Relaxed structures: Bi2Se

One point defect at a time was put into Bi2Se: Se vacancy (6-fold site); Bi vacancy (site 2 of 4). The perfect cell has 36 atoms. Its lattice was held, and the atoms relaxed.

Bi2Se (P-3m1), relaxed in LDA (CP2K):
{"group": "P-3m1", "cell": {"a": 4.168, "c": 23.635}, "sites": [["Bi", "2c", 0, 0, 0.1315], ["Bi", "2d", "1/3", "2/3", 0.4612], ["Bi", "2d", "1/3", "2/3", 0.7052], ["Bi", "2d", "1/3", "2/3", 0.9464], ["Se", "2c", 0, 0, 0.3648], ["Se", "2d", "1/3", "2/3", 0.2222]]}

A neutral Se vacancy (6-fold site) in Bi2Se (P-3m1), 36-atom cell, relaxed in r2SCAN (our DFT code):
{"group": "P31m", "cell": {"a": 7.332, "c": 24.476}, "sites": [["Bi", "1a", 0, 0, 0.4692], ["Bi", "1a", 0, 0, 0.707], ["Bi", "1a", 0, 0, 0.9423], ["Bi", "2b", "1/3", "2/3", 0.4679], ["Bi", "2b", "1/3", "2/3", 0.7068], ["Bi", "2b", "1/3", "2/3", 0.9425], ["Bi", "3c", 0, 0.331, 0.1248], ["Bi", "3c", 0, 0.3335, 0.8687], ["Bi", "3c", 0, 0.6442, 0.2946], ["Bi", "3c", 0, 0.6639, 0.0524], ["Bi", "3c", 0, 0.665, 0.5415], ["Se", "2b", "1/3", "2/3", 0.2254], ["Se", "3c", 0, 0.332, 0.6398], ["Se", "3c", 0, 0.3485, 0.3601], ["Se", "3c", 0, 0.6662, 0.7761]]}

A neutral Se vacancy (6-fold site) in Bi2Se (P-3m1), 36-atom cell, relaxed in PBEsol (our DFT code):
{"group": "P31m", "cell": {"a": 7.218, "c": 23.978}, "sites": [["Bi", "1a", 0, 0, 0.0529], ["Bi", "1a", 0, 0, 0.2942], ["Bi", "1a", 0, 0, 0.5364], ["Bi", "2b", "1/3", "2/3", 0.0535], ["Bi", "2b", "1/3", "2/3", 0.2943], ["Bi", "2b", "1/3", "2/3", 0.5384], ["Bi", "3c", 0, 0.3265, 0.8691], ["Bi", "3c", 0, 0.3329, 0.1324], ["Bi", "3c", 0, 0.6528, 0.7059], ["Bi", "3c", 0, 0.66, 0.9468], ["Bi", "3c", 0, 0.6634, 0.4593], ["Se", "2b", "1/3", "2/3", 0.7777], ["Se", "3c", 0, 0.3311, 0.3638], ["Se", "3c", 0, 0.3472, 0.638], ["Se", "3c", 0, 0.6655, 0.2218]]}

A neutral Se vacancy (6-fold site) in Bi2Se (P-3m1), 36-atom cell, relaxed in LDA (CP2K):
{"group": "P31m", "cell": {"a": 7.218, "c": 23.635}, "sites": [["Bi", "1a", 0, 0, 0.4639], ["Bi", "1a", 0, 0, 0.7057], ["Bi", "1a", 0, 0, 0.9455], ["Bi", "2b", "1/3", "2/3", 0.4625], ["Bi", "2b", "1/3", "2/3", 0.7053], ["Bi", "2b", "1/3", "2/3", 0.9455], ["Bi", "3c", 0, 0.329, 0.1302], ["Bi", "3c", 0, 0.3336, 0.8688], ["Bi", "3c", 0, 0.6544, 0.2942], ["Bi", "3c", 0, 0.6617, 0.0546], ["Bi", "3c", 0, 0.6647, 0.5396], ["Se", "2b", "1/3", "2/3", 0.223], ["Se", "3c", 0, 0.3312, 0.6353], ["Se", "3c", 0, 0.3489, 0.3627], ["Se", "3c", 0, 0.6656, 0.7777]]}

A neutral Bi vacancy (site 2 of 4) in Bi2Se (P-3m1), 36-atom cell, relaxed in r2SCAN (our DFT code):
35
Lattice="0 7.3321 0 6.3498 3.666 0 0 0 -24.4761" pbc="T T T"
Bi 4.22 3.65 -23.538
Bi 0.13 2.029 -22.952
Bi 1.96 5.695 -22.952
Bi 4.22 7.007 -21.225
Bi 1.902 3.531 -20.605
Bi 0.188 7.197 -20.605
Se 4.22 4.958 -19.386
Se 0 4.514 -18.994
Se 2.091 8.18 -18.994
Bi 0.023 2.123 -16.963
Bi 2.067 5.789 -16.963
Se 2.063 3.319 -15.602
Se 0.027 6.985 -15.602
Se 4.22 6.799 -15.482
Bi 0.023 4.812 -13.171
Bi 2.067 8.478 -13.171
Bi 4.22 4.845 -13.122
Bi 4.22 9.609 -11.414
Bi 0.008 2.345 -11.331
Bi 2.082 6.011 -11.331
Se 2.124 3.846 -8.899
Se 6.316 3.846 -8.899
Se 4.22 7.476 -8.902
Bi 2.049 1.363 -7.258
Bi 0.042 5.029 -7.258
Bi 4.22 5.144 -7.312
Se 2.099 6.298 -5.587
Se 6.341 6.298 -5.587
Se 4.22 2.559 -5.483
Bi 4.22 7.866 -3.562
Bi 0.058 0.246 -3.186
Bi 2.032 3.912 -3.186
Bi 4.22 5.281 -1.596
Bi 2.229 1.461 -1.423
Bi 6.211 8.793 -1.423

A neutral Bi vacancy (site 2 of 4) in Bi2Se (P-3m1), 36-atom cell, relaxed in PBEsol (our DFT code):
35
Lattice="0 7.218 0 6.251 3.609 0 0 0 -23.9781" pbc="T T T"
Bi 4.154 3.289 -22.935
Bi 0.068 2.07 -22.638
Bi 1.99 5.679 -22.638
Bi 4.154 7.083 -20.845
Bi 1.876 3.46 -20.283
Bi 0.181 7.069 -20.283
Se 4.154 4.989 -18.988
Se 2.081 8.195 -18.612
Se 6.227 8.195 -18.612
Bi 0.003 2.182 -16.707
Bi 2.055 5.791 -16.707
Se 2.047 3.378 -15.254
Se 0.01 6.987 -15.254
Se 4.154 6.808 -15.097
Bi 4.154 4.746 -12.982
Bi 0.026 4.751 -13.021
Bi 2.032 8.36 -13.021
Bi 2.062 5.941 -11.099
Bi 6.247 5.941 -11.099
Bi 4.154 9.424 -11.095
Se 2.075 3.732 -8.783
Se 6.233 3.732 -8.783
Se 4.154 7.397 -8.767
Bi 2.038 1.33 -7.108
Bi 0.019 4.939 -7.108
Bi 4.154 4.975 -7.122
Se 4.154 2.606 -5.368
Se 2.102 6.151 -5.351
Se 6.207 6.151 -5.351
Bi 4.154 7.59 -3.552
Bi 0.043 0.118 -3.043
Bi 2.015 3.727 -3.043
Bi 4.154 5.207 -1.418
Bi 2.265 8.489 -1.195
Bi 6.044 8.489 -1.195

A neutral Bi vacancy (site 2 of 4) in Bi2Se (P-3m1), 36-atom cell, relaxed in LDA (CP2K):
35
Lattice="0 7.2184 0 6.2514 3.6092 0 0 0 -23.6355" pbc="T T T"
Bi 4.155 3.394 -22.637
Bi 0.046 2.118 -22.278
Bi 2.012 5.728 -22.278
Bi 4.155 7.119 -20.533
Bi 1.883 3.512 -19.971
Bi 0.175 7.121 -19.971
Se 4.155 5.023 -18.7
Se 2.074 8.205 -18.322
Se 6.235 8.205 -18.322
Bi 0.006 2.198 -16.432
Bi 2.052 5.807 -16.432
Se 2.063 3.374 -15.017
Se 6.246 10.593 -15.017
Se 4.155 6.816 -14.841
Bi 0.038 4.734 -12.791
Bi 2.019 8.343 -12.791
Bi 4.155 4.757 -12.726
Bi 4.155 9.416 -10.981
Bi 0.004 2.32 -10.925
Bi 2.054 5.929 -10.925
Se 2.084 3.705 -8.679
Se 6.225 3.705 -8.679
Se 4.155 7.339 -8.677
Bi 2.04 1.288 -7.016
Bi 0.017 4.898 -7.016
Bi 4.155 4.942 -7.039
Se 4.155 2.535 -5.288
Se 2.095 6.122 -5.314
Se 6.215 6.122 -5.314
Bi 4.155 7.599 -3.36
Bi 0.074 0.112 -3.079
Bi 1.983 3.721 -3.079
Bi 4.155 5.087 -1.537
Bi 2.189 1.329 -1.236
Bi 6.12 8.548 -1.236
